Crystal record: Ag5CrF8 (R-3m)

The starting structure is that of Li5CuF8 (R-3m), with Cu replaced by Cr, and Li replaced by Ag.

Method
VASP relaxed the atoms and the lattice in PBE+U, with PBE PAW potentials (F, Cr_pv, Ag), a 520 eV cutoff, Gaussian smearing of 0.05 eV, U = 3.7 eV on Cr d and 4×4×4 k-points along the computed cell's own vectors. r2SCAN was run once at that geometry, with no U, from the same starting spins. Its potential for Cr has the 3p shell in the core. The spins are collinear and spin–orbit coupling is left out, so no moment has an orbital part. An atom's moment is the part within a sphere round it, so the atoms' moments needn't add up to the cell's. In a test, such moments on V to Ni lay typically 0.2 to 0.4 μB from measured ordered moments. In a test, a search of spin orders like the one below ended with antiparallel spins for three in four known antiferromagnets, and with parallel ones for seven in eight ferromagnets.

Computing times, on virtual CPUs of a shared Intel Xeon server
Method | k-points | Work | Runs | Total CPU time
PBE+U (VASP) | 4×4×4 | 1 cell of 14 atoms, relaxed | 7 | 8.8 h
r2SCAN (VASP) | 4×4×4 | 1 cell of 14 atoms, fixed geometry | 1 | 92 min
A total includes any relaxation, mostly from another method's geometry, and further runs for band edges, spin states, other properties or references, whose cells and meshes can differ.

A machine-learned potential finds that the relaxed structure, once disturbed, distorts and gains about 10 meV per atom or more. The PBE+U formation energy is against the pure elements, each relaxed by the same method but with no U on Cr. It includes the fitted corrections of Wang et al. (2021) that the Materials Project uses: −0.462 eV for each F and −1.999 eV for each Cr. In a test on known compounds, such values lay typically 0.05 eV per atom from measured enthalpies, and over 0.18 in one case of ten. It doesn't show whether the crystal is stable against other compounds.

Structure
The crystal is trigonal (R-3m). Its 14-atom cell in extended XYZ format, in Å:
14
Lattice="3.3555 1.9373 6.2003 -3.3555 1.9373 6.2003 0 -3.8746 6.2003" pbc="T T T"
F 0 1.584 10.462
F 0 0 13.656
F 1.372 -0.792 10.462
F 1.372 0.792 8.139
F -1.372 -0.792 10.462
F -1.372 0.792 8.139
F 0 0 4.944
F 0 -1.584 8.139
Cr 0 0 9.3
Ag 0 0 16.004
Ag -1.678 -0.969 6.2
Ag 1.678 -0.969 6.2
Ag 0 0 2.597
Ag 0 1.937 6.2

Spin moments in μB, in the same order of atoms:
PBE+U: 0.00 0.00 0.00 0.00 0.00 0.00 0.00 0.00 2.93 0.00 0.00 0.00 0.00 0.00
r2SCAN: 0.00 0.00 0.00 0.00 0.00 0.00 0.00 0.00 2.88 0.00 0.00 0.00 0.00 0.00

Results
Net spin moment of the 14-atom cell: PBE+U gives 3.00 μB, r2SCAN gives 3.00 μB
Formation energy: PBE+U gives −1.721 eV/atom
Volume: PBE+U gives 17.27 Å³ per atom

In PBE+U the state given has parallel spins, and a gap at the computed k-points. Its spins started with sizes of 4 μB on Cr. The crystal was first relaxed from a start with parallel spins, and two other patterns of signs were then tried at that geometry. The first state is the one given. The nearest other had antiparallel spins that cancel, and lay within 1 meV per atom of Cr of it, above or below. So small a difference leaves the true order open. The relaxation kept the symmetry of the atoms and their starting spins. Any distortions of under 0.02 Å were then averaged out.